Relaxed structures: Ga2Al3P5

A uniaxial stress strained Ga2Al3P5 along [100]. Positive strain is tensile. Indices refer to the conventional cell of the ordered crystal (Cm). On the cubic axes of the simpler crystal in which Al and Ga aren't told apart, [100] is of the type <332>. The atoms and the rest of the lattice relaxed, so that the only stress is the imposed one.

Ga2Al3P5 (Cm), relaxed in r2SCAN (VASP):
{"group": "Cm", "cell": {"a": 12.813, "b": 3.866, "c": 9.461, "beta": 119.54}, "sites": [["Al", "2a", 0.0997, 0.5, 0.3994], ["Al", "2a", 0.2002, 0, 0.8004], ["Al", "2a", 0.4002, 0, 0.5999], ["Ga", "2a", 0.0001, 0, 0.0002], ["Ga", "2a", 0.2997, 0.5, 0.1998], ["P", "2a", 0.1003, 0.5, 0.6502], ["P", "2a", 0.1999, 0, 0.05], ["P", "2a", 0.3, 0.5, 0.4502], ["P", "2a", 0.4001, 0, 0.85], ["P", "2a", 0.4998, 0.5, 0.2499]]}

Ga2Al3P5 (Cm), relaxed in PBEsol (VASP):
{"group": "Cm", "cell": {"a": 12.799, "b": 3.862, "c": 9.451, "beta": 119.54}, "sites": [["Al", "2a", 0.0995, 0.5, 0.3991], ["Al", "2a", 0.2004, 0, 0.8007], ["Al", "2a", 0.4001, 0, 0.5999], ["Ga", "2a", 0.0002, 0, 0.0004], ["Ga", "2a", 0.2996, 0.5, 0.1996], ["P", "2a", 0.1004, 0.5, 0.6502], ["P", "2a", 0.1999, 0, 0.0506], ["P", "2a", 0.2999, 0.5, 0.4496], ["P", "2a", 0.4006, 0, 0.8507], ["P", "2a", 0.4992, 0.5, 0.2492]]}

Ga2Al3P5 (Cm), relaxed in rSCAN (GPAW):
{"group": "Cm", "cell": {"a": 12.838, "b": 3.874, "c": 9.479, "beta": 119.54}, "sites": [["Al", "2a", 0.0998, 0.5, 0.4002], ["Al", "2a", 0.3002, 0.5, 0.2004], ["Al", "2a", 0.4, 0, 0.6], ["Ga", "2a", 0.0001, 0, 0.9999], ["Ga", "2a", 0.2, 0, 0.7999], ["P", "2a", 0.1008, 0.5, 0.1511], ["P", "2a", 0.1999, 0, 0.5489], ["P", "2a", 0.3, 0.5, 0.9509], ["P", "2a", 0.4, 0, 0.3499], ["P", "2a", 0.4992, 0.5, 0.7488]]}

Ga2Al3P5 (Cm), -1.5% uniaxial strain along [100], relaxed in r2SCAN (VASP):
{"group": "Cm", "cell": {"a": 12.62, "b": 3.873, "c": 9.45, "beta": 118.94}, "sites": [["Al", "2a", 0.0989, 0.5, 0.3991], ["Al", "2a", 0.1995, 0, 0.8001], ["Al", "2a", 0.3994, 0, 0.5996], ["Ga", "2a", 0.2991, 0.5, 0.1995], ["Ga", "2a", 0.4995, 0.5, 0.9998], ["P", "2a", 0.0005, 0, 0.2501], ["P", "2a", 0.101, 0.5, 0.6506], ["P", "2a", 0.2007, 0, 0.0505], ["P", "2a", 0.3006, 0.5, 0.4504], ["P", "2a", 0.4008, 0, 0.8504]]}

Ga2Al3P5 (Cm), -1.5% uniaxial strain along [100], relaxed in PBEsol (VASP):
{"group": "Cm", "cell": {"a": 12.607, "b": 3.869, "c": 9.442, "beta": 118.94}, "sites": [["Al", "2a", 0.1007, 0.5, 0.4004], ["Al", "2a", 0.3003, 0.5, 0.1996], ["Al", "2a", 0.4013, 0, 0.6013], ["Ga", "2a", 0.0005, 0, 0], ["Ga", "2a", 0.2011, 0, 0.8007], ["P", "2a", 0, 0, 0.7507], ["P", "2a", 0.0986, 0.5, 0.1489], ["P", "2a", 0.1994, 0, 0.5501], ["P", "2a", 0.2993, 0.5, 0.9489], ["P", "2a", 0.3988, 0, 0.3494]]}

Ga2Al3P5 (Cm), -1.5% uniaxial strain along [100], relaxed in rSCAN (GPAW):
{"group": "Cm", "cell": {"a": 12.646, "b": 3.881, "c": 9.469, "beta": 118.95}, "sites": [["Al", "2a", 0.0993, 0.5, 0.3996], ["Al", "2a", 0.1991, 0, 0.7993], ["Al", "2a", 0.3995, 0, 0.5995], ["Ga", "2a", 0.2993, 0.5, 0.1998], ["Ga", "2a", 0.4992, 0.5, 0.9998], ["P", "2a", 0.0015, 0, 0.2515], ["P", "2a", 0.1008, 0.5, 0.6504], ["P", "2a", 0.2007, 0, 0.0494], ["P", "2a", 0.3007, 0.5, 0.4514], ["P", "2a", 0.3999, 0, 0.8493]]}

Ga2Al3P5 (Cm), -0.75% uniaxial strain along [100], relaxed in r2SCAN (VASP):
{"group": "Cm", "cell": {"a": 12.716, "b": 3.87, "c": 9.455, "beta": 119.24}, "sites": [["Al", "2a", 0.1002, 0.5, 0.4003], ["Al", "2a", 0.3001, 0.5, 0.1998], ["Al", "2a", 0.4007, 0, 0.6008], ["Ga", "2a", 0.0002, 0, 0], ["Ga", "2a", 0.2006, 0, 0.8004], ["P", "2a", 0.0996, 0.5, 0.1498], ["P", "2a", 0.1997, 0, 0.5497], ["P", "2a", 0.2997, 0.5, 0.9497], ["P", "2a", 0.3993, 0, 0.3496], ["P", "2a", 0.4998, 0.5, 0.75]]}

Ga2Al3P5 (Cm), -0.75% uniaxial strain along [100], relaxed in PBEsol (VASP):
{"group": "Cm", "cell": {"a": 12.703, "b": 3.866, "c": 9.446, "beta": 119.24}, "sites": [["Al", "2a", 0.1003, 0.5, 0.4002], ["Al", "2a", 0.3, 0.5, 0.1994], ["Al", "2a", 0.4009, 0, 0.6011], ["Ga", "2a", 0.0001, 0, 0.9998], ["Ga", "2a", 0.2007, 0, 0.8005], ["P", "2a", 0.0004, 0, 0.7507], ["P", "2a", 0.099, 0.5, 0.1491], ["P", "2a", 0.1997, 0, 0.5502], ["P", "2a", 0.2997, 0.5, 0.9491], ["P", "2a", 0.3992, 0, 0.3496]]}

Ga2Al3P5 (Cm), -0.75% uniaxial strain along [100], relaxed in rSCAN (GPAW):
{"group": "Cm", "cell": {"a": 12.742, "b": 3.877, "c": 9.473, "beta": 119.25}, "sites": [["Al", "2a", 0.0997, 0.5, 0.3998], ["Al", "2a", 0.1995, 0, 0.7995], ["Al", "2a", 0.3998, 0, 0.5997], ["Ga", "2a", 0.2996, 0.5, 0.2], ["Ga", "2a", 0.4996, 0.5, 0], ["P", "2a", 0.0011, 0, 0.2513], ["P", "2a", 0.1004, 0.5, 0.6502], ["P", "2a", 0.2003, 0, 0.0493], ["P", "2a", 0.3004, 0.5, 0.4512], ["P", "2a", 0.3996, 0, 0.8491]]}

Ga2Al3P5 (Cm), +0.75% uniaxial strain along [100], relaxed in r2SCAN (VASP):
{"group": "Cm", "cell": {"a": 12.908, "b": 3.863, "c": 9.468, "beta": 119.83}, "sites": [["Al", "2a", 0.0994, 0.5, 0.4], ["Al", "2a", 0.2995, 0.5, 0.1995], ["Al", "2a", 0.3999, 0, 0.6004], ["Ga", "2a", 0.2001, 0, 0.8001], ["Ga", "2a", 0.4997, 0.5, 0.9996], ["P", "2a", 0.0005, 0, 0.7501], ["P", "2a", 0.1002, 0.5, 0.1503], ["P", "2a", 0.2003, 0, 0.5499], ["P", "2a", 0.3005, 0.5, 0.9502], ["P", "2a", 0.4, 0, 0.35]]}

Ga2Al3P5 (Cm), +0.75% uniaxial strain along [100], relaxed in PBEsol (VASP):
{"group": "Cm", "cell": {"a": 12.895, "b": 3.859, "c": 9.458, "beta": 119.84}, "sites": [["Al", "2a", 0.0999, 0.5, 0.3993], ["Al", "2a", 0.2008, 0, 0.8009], ["Al", "2a", 0.4005, 0, 0.6001], ["Ga", "2a", 0.0005, 0, 0.0006], ["Ga", "2a", 0.2999, 0.5, 0.1998], ["P", "2a", 0.1, 0.5, 0.65], ["P", "2a", 0.1995, 0, 0.0504], ["P", "2a", 0.2996, 0.5, 0.4495], ["P", "2a", 0.4003, 0, 0.8504], ["P", "2a", 0.4989, 0.5, 0.2491]]}

Ga2Al3P5 (Cm), +0.75% uniaxial strain along [100], relaxed in rSCAN (GPAW):
{"group": "Cm", "cell": {"a": 12.935, "b": 3.87, "c": 9.486, "beta": 119.84}, "sites": [["Al", "2a", 0.1004, 0.5, 0.4002], ["Al", "2a", 0.2001, 0, 0.7998], ["Al", "2a", 0.4005, 0, 0.6], ["Ga", "2a", 0.0002, 0, 0.0003], ["Ga", "2a", 0.3003, 0.5, 0.2003], ["P", "2a", 0.0005, 0, 0.2511], ["P", "2a", 0.0997, 0.5, 0.6499], ["P", "2a", 0.1996, 0, 0.0489], ["P", "2a", 0.2998, 0.5, 0.4509], ["P", "2a", 0.3989, 0, 0.8487]]}

Ga2Al3P5 (Cm), +1.5% uniaxial strain along [100], relaxed in r2SCAN (VASP):
{"group": "Cm", "cell": {"a": 13.004, "b": 3.86, "c": 9.476, "beta": 120.13}, "sites": [["Al", "2a", 0.1004, 0.5, 0.3998], ["Al", "2a", 0.2008, 0, 0.8006], ["Al", "2a", 0.4009, 0, 0.6002], ["Ga", "2a", 0.0006, 0, 0.0006], ["Ga", "2a", 0.3003, 0.5, 0.2], ["P", "2a", 0.0997, 0.5, 0.6499], ["P", "2a", 0.1992, 0, 0.0496], ["P", "2a", 0.2995, 0.5, 0.4499], ["P", "2a", 0.3994, 0, 0.8495], ["P", "2a", 0.4993, 0.5, 0.2498]]}

Ga2Al3P5 (Cm), +1.5% uniaxial strain along [100], relaxed in PBEsol (VASP):
{"group": "Cm", "cell": {"a": 12.991, "b": 3.855, "c": 9.465, "beta": 120.15}, "sites": [["Al", "2a", 0.0992, 0.5, 0.3997], ["Al", "2a", 0.2989, 0.5, 0.199], ["Al", "2a", 0.3997, 0, 0.6005], ["Ga", "2a", 0.1998, 0, 0.8001], ["Ga", "2a", 0.4992, 0.5, 0.9992], ["P", "2a", 0.0014, 0, 0.751], ["P", "2a", 0.1001, 0.5, 0.1498], ["P", "2a", 0.2007, 0, 0.5507], ["P", "2a", 0.3008, 0.5, 0.9498], ["P", "2a", 0.4003, 0, 0.3502]]}

Ga2Al3P5 (Cm), +1.5% uniaxial strain along [100], relaxed in rSCAN (GPAW):
{"group": "Cm", "cell": {"a": 13.031, "b": 3.867, "c": 9.494, "beta": 120.14}, "sites": [["Al", "2a", 0.1007, 0.5, 0.4004], ["Al", "2a", 0.2004, 0, 0.7999], ["Al", "2a", 0.4008, 0, 0.6001], ["Ga", "2a", 0.0005, 0, 0.0005], ["Ga", "2a", 0.3006, 0.5, 0.2004], ["P", "2a", 0.0002, 0, 0.251], ["P", "2a", 0.0994, 0.5, 0.6497], ["P", "2a", 0.1993, 0, 0.0487], ["P", "2a", 0.2995, 0.5, 0.4508], ["P", "2a", 0.3986, 0, 0.8484]]}

Ga2Al3P5 (Cm), +1.5% uniaxial strain along [100], other dimensions held, relaxed in r2SCAN (VASP):
{"group": "Cm", "cell": {"a": 13.004, "b": 3.866, "c": 9.495, "beta": 119.9}, "sites": [["Al", "2a", 0.1003, 0.5, 0.3998], ["Al", "2a", 0.2007, 0, 0.8006], ["Al", "2a", 0.4008, 0, 0.6001], ["Ga", "2a", 0.0005, 0, 0.0005], ["Ga", "2a", 0.3002, 0.5, 0.2], ["P", "2a", 0.0998, 0.5, 0.6499], ["P", "2a", 0.1993, 0, 0.0497], ["P", "2a", 0.2995, 0.5, 0.45], ["P", "2a", 0.3995, 0, 0.8496], ["P", "2a", 0.4994, 0.5, 0.2498]]}

Ga2Al3P5 (Cm), +1.5% uniaxial strain along [100], other dimensions held, relaxed in PBEsol (VASP):
{"group": "Cm", "cell": {"a": 12.991, "b": 3.862, "c": 9.486, "beta": 119.91}, "sites": [["Al", "2a", 0.1002, 0.5, 0.3994], ["Al", "2a", 0.201, 0, 0.801], ["Al", "2a", 0.4007, 0, 0.6002], ["Ga", "2a", 0.0008, 0, 0.0007], ["Ga", "2a", 0.3001, 0.5, 0.1999], ["P", "2a", 0.0998, 0.5, 0.6499], ["P", "2a", 0.1993, 0, 0.0502], ["P", "2a", 0.2994, 0.5, 0.4494], ["P", "2a", 0.4, 0, 0.8503], ["P", "2a", 0.4987, 0.5, 0.249]]}

Ga2Al3P5 (Cm), +1.5% uniaxial strain along [100], other dimensions held, relaxed in rSCAN (GPAW):
{"group": "Cm", "cell": {"a": 13.031, "b": 3.874, "c": 9.514, "beta": 119.91}, "sites": [["Al", "2a", 0.0993, 0.5, 0.3999], ["Al", "2a", 0.2996, 0.5, 0.2001], ["Al", "2a", 0.3994, 0, 0.5997], ["Ga", "2a", 0.1995, 0, 0.7996], ["Ga", "2a", 0.4995, 0.5, 0.9996], ["P", "2a", 0.1013, 0.5, 0.1514], ["P", "2a", 0.2004, 0, 0.5492], ["P", "2a", 0.3006, 0.5, 0.9512], ["P", "2a", 0.4005, 0, 0.3502], ["P", "2a", 0.4997, 0.5, 0.749]]}
